Computed properties of PdFePtNi9 (P4mm)

This crystal was modelled from MnFePtNi9 (P4mm; itself made from Ni3Fe by substitution) by replacing Mn by Pd.

Structure relaxed by PBE in the program VASP. Relaxed separately: the machine-learned potential MACE-MPA-0.

Computing times, on virtual CPUs of a shared server
Method | k-points | One run
PBE (VASP) | 9×9×3 | 2.5 min on 8 CPUs
MACE-MPA-0 | n/a | under 1 s on 1 CPU
One run is the wall time to compute the 12-atom cell from scratch, at fixed geometry with those k-points, plus any analysis of its bands, orbitals and charges, which differs between methods.

The density of states is a broadened average over interpolated bands, and can be 20% or more from the value at the Fermi level itself. The spins were started parallel, and another order may lie lower.

The crystal is tetragonal, P4mm (No. 99), with a = 3.619 Å, c = 10.815 Å. Its sites are Pd 1a (0, 0, 0.3357); Fe 1a (0, 0, 0.6654); Ni 2c (0, 1/2, 0.1666), 1b (1/2, 1/2, 0.9939), 2c (0, 1/2, 0.5091), 1b (1/2, 1/2, 0.3393), 2c (0, 1/2, 0.8246), 1b (1/2, 1/2, 2/3); Pt 1a (0, 0, 0.9986).

At 0 K, MACE-MPA-0 finds no imaginary vibration in a supercell of 48 atoms.

Property | Method and value
Formation energy (eV/atom) | PBE gives −0.046, MACE-MPA-0 gives −0.036
Spin moment per atom (μB) | PBE gives 0.77
Volume per atom (Å³) | PBE gives 11.81, MACE-MPA-0 gives 11.85
Bulk modulus (GPa) | MACE-MPA-0 gives 205
Density of states within 0.4 eV of E_F (states/eV per atom) | PBE gives 1.26

It has no band gap in PBE, and the states at the Fermi level are mainly Ni d.